Orthorhombic VFeBC from first principles

The starting structure is that of TaNiB2 (Pnma), with Ni replaced by Fe, Ta replaced by V, and the B on one of its sites replaced by C.

Method
VASP relaxed the atoms and the lattice in PBE, with PBE PAW potentials (B, C, V_pv, Fe_pv), a 520 eV cutoff, Gaussian smearing of 0.1 eV and 5×10×3 k-points along the computed cell's own vectors. The spins are collinear and spin–orbit coupling is left out, so no moment has an orbital part. An atom's moment is the part within a sphere round it, so the atoms' moments needn't add up to the cell's.

Computing times, on virtual CPUs of a shared server
Method | k-points | Work | Runs | Total CPU time
PBE (VASP) | 5×10×3 | 1 cell of 16 atoms, relaxed | 5 | 70 min
A total includes any relaxation, mostly from another method's geometry, and further runs for band edges, spin states, other properties or references, whose cells and meshes can differ.

The PBE formation energy is against the pure elements, each relaxed by the same method, and has no fitted corrections. In a test on known compounds, such values lay typically 0.05 eV per atom from measured enthalpies, and over 0.18 in one case of ten. It doesn't show whether the crystal is stable against other compounds.

Structure
The crystal is orthorhombic, Pnma (No. 62), with a = 5.990 Å, b = 2.755 Å, c = 8.093 Å. These and the sites are of the conventional cell, and the computed one has 16 atoms.

Element | Site | Position | Spin moment in PBE (μB)
B | 4c | 0.2323, 1/4, 0.5749 | 0.00
C | 4c | 0.1799, 1/4, 0.1609 | 0.00
V | 4c | 0.1028, 1/4, 0.8795 | 0.00
Fe | 4c | 0.0203, 1/4, 0.3688 | 0.00

Results
Property | Method and value
Net spin moment of the 16-atom cell | PBE gives 0.00 μB
Formation energy | PBE gives −0.243 eV/atom
Volume | PBE gives 8.35 Å³ per atom

In PBE the state given has no atom with a moment of 0.1 μB or more, and no gap or one of under 0.1 eV. Its spins started with sizes of 2.5 μB on V and 3 μB on Fe. The crystal was first relaxed from a start with parallel spins, and two other patterns of signs were then tried at that geometry. Both ended with much the same moments as the first. An order that wasn't tried may lie lower. The relaxation kept the symmetry of the atoms and their starting spins. Any distortions of under 0.02 Å were then averaged out.